EuY3Pd4Ge4 (Pmmn)

The starting structure is that of YPdSi (Pmmn), with the Y on one of its sites replaced by Eu, and Si replaced by Ge.

VASP relaxed the atoms and the lattice in PBE+U, with PBE PAW potentials (Ge_d, Y_sv, Pd, Eu), a 520 eV cutoff, Gaussian smearing of 0.1 eV, U = 6 eV on Eu f and 6×2×4 k-points along the computed cell's own vectors. The spins are collinear and spin–orbit coupling is left out, so no moment has an orbital part. An atom's moment is the part within a sphere round it, so the atoms' moments needn't add up to the cell's. In a test, a search of spin orders like the one below ended with antiparallel spins for three in four known antiferromagnets, and with parallel ones for seven in eight ferromagnets.

Computing times, on virtual CPUs of a shared Intel Xeon server
Method | k-points | Work | Runs | Total CPU time
PBE+U (VASP) | 6×2×4 | 1 cell of 24 atoms, relaxed | 4 | 37 h
A total includes any relaxation, mostly from another method's geometry, and further runs for band edges, spin states, other properties or references, whose cells and meshes can differ.

The PBE+U formation energy is against the pure elements, each relaxed by the same method, and has no fitted corrections. In a test on known compounds, such values lay typically 0.05 eV per atom from measured enthalpies, and over 0.18 in one case of ten. It doesn't show whether the crystal is stable against other compounds.

The crystal is orthorhombic, Pmmn (No. 59, origin choice 1), with a = 4.443 Å, b = 14.133 Å, c = 7.721 Å. These and the sites are of the conventional cell, and the computed one has 24 atoms.

Element | Site | Position | Spin moment in PBE+U (μB)
Ge | 4e | 0, 0.1442, 0.4056 | 0.00
Ge | 4e | 0, 0.4004, 0.0880 | 0.00
Y | 4e | 0, 0.2480, 0.7894 | 0.00
Y | 2b | 1/2, 0, 0.2835 | 0.00
Pd | 4e | 0, 0.1103, 0.0809 | −0.01
Pd | 4e | 0, 0.3372, 0.4241 | −0.01
Eu | 2a | 0, 0, 0.7030 | 6.68

Property | Method and value
Net spin moment of the 24-atom cell | PBE+U gives 13.99 μB
Formation energy | PBE+U gives −0.923 eV/atom
Volume | PBE+U gives 20.20 Å³ per atom

In PBE+U the state given has parallel spins, and no gap or one of under 0.1 eV. Its spins started with sizes of 7 μB on Eu. The crystal was first relaxed from a start with parallel spins, and one other pattern of signs was then tried at that geometry. The first state is the one given. The other had antiparallel spins that cancel, and lay within 1 meV per atom of Eu of it, above or below. So small a difference leaves the true order open. The relaxation kept the symmetry of the atoms and their starting spins. Any distortions of under 0.02 Å were then averaged out.